Relaxed structures: Mg2AgZn

Films of Mg2AgZn with (110) faces were cut to different thicknesses. Each has the bulk's composition, and bare surfaces. The in-plane lattice was held at the bulk's, and all atoms relaxed.

The (110) surface of Mg2AgZn (Fm-3m), 7.0 Å film, relaxed in PBE:
12
Lattice="4.6946 0 0 0 6.6391 0 0 0 17.6953" pbc="T T F"
Mg 0 1.663 6.438
Mg 0 4.976 6.438
Zn 2.347 3.32 6.463
Ag 2.347 0 6.553
Zn 0 0 8.848
Mg 2.347 1.673 8.848
Ag 0 3.32 8.848
Mg 2.347 4.966 8.848
Ag 2.347 0 11.142
Zn 2.347 3.32 11.232
Mg 0 1.663 11.258
Mg 0 4.976 11.258

The (110) surface of Mg2AgZn (Fm-3m), 9.4 Å film, relaxed in PBE:
16
Lattice="4.6946 0 0 0 6.6391 0 0 0 20.043" pbc="T T F"
Mg 0 1.672 6.331
Mg 0 4.967 6.331
Zn 2.347 3.32 6.494
Ag 2.347 0 6.602
Zn 0 0 8.677
Ag 0 3.32 8.737
Mg 2.347 1.684 8.914
Mg 2.347 4.955 8.914
Mg 0 1.636 11.129
Mg 0 5.004 11.129
Ag 2.347 0 11.306
Zn 2.347 3.32 11.366
Ag 0 3.32 13.441
Zn 0 0 13.549
Mg 2.347 1.647 13.712
Mg 2.347 4.992 13.712

The (110) surface of Mg2AgZn (Fm-3m), 11.7 Å film, relaxed in PBE:
20
Lattice="4.6946 0 0 0 6.6391 0 0 0 22.3907" pbc="T T F"
Mg 0 1.692 6.409
Zn 2.347 3.32 6.403
Mg 0 4.947 6.409
Ag 2.347 0 6.587
Zn 0 0 8.763
Mg 2.347 1.683 8.85
Ag 0 3.32 8.864
Mg 2.347 4.957 8.85
Ag 2.347 0 11.195
Mg 0 1.654 11.195
Zn 2.347 3.32 11.195
Mg 0 4.985 11.195
Mg 2.347 1.683 13.541
Ag 0 3.32 13.526
Mg 2.347 4.957 13.541
Zn 0 0 13.627
Ag 2.347 0 15.804
Mg 0 1.692 15.982
Zn 2.347 3.32 15.987
Mg 0 4.947 15.982

The (110) surface of Mg2AgZn (Fm-3m), 14.1 Å film, relaxed in PBE:
24
Lattice="4.6946 0 0 0 6.6391 0 0 0 24.7383" pbc="T T F"
Mg 0 1.675 6.342
Mg 0 4.965 6.342
Zn 2.347 3.32 6.434
Ag 2.347 0 6.58
Zn 0 0 8.698
Ag 0 3.32 8.783
Mg 2.347 1.67 8.877
Mg 2.347 4.969 8.877
Mg 0 1.647 11.131
Mg 0 4.992 11.131
Ag 2.347 0 11.282
Zn 2.347 3.32 11.26
Zn 0 0 13.478
Ag 0 3.32 13.456
Mg 2.347 1.673 13.607
Mg 2.347 4.966 13.607
Mg 0 1.649 15.861
Mg 0 4.99 15.861
Ag 2.347 0 15.955
Zn 2.347 3.32 16.04
Ag 0 3.32 18.158
Zn 0 0 18.305
Mg 2.347 1.645 18.396
Mg 2.347 4.994 18.396
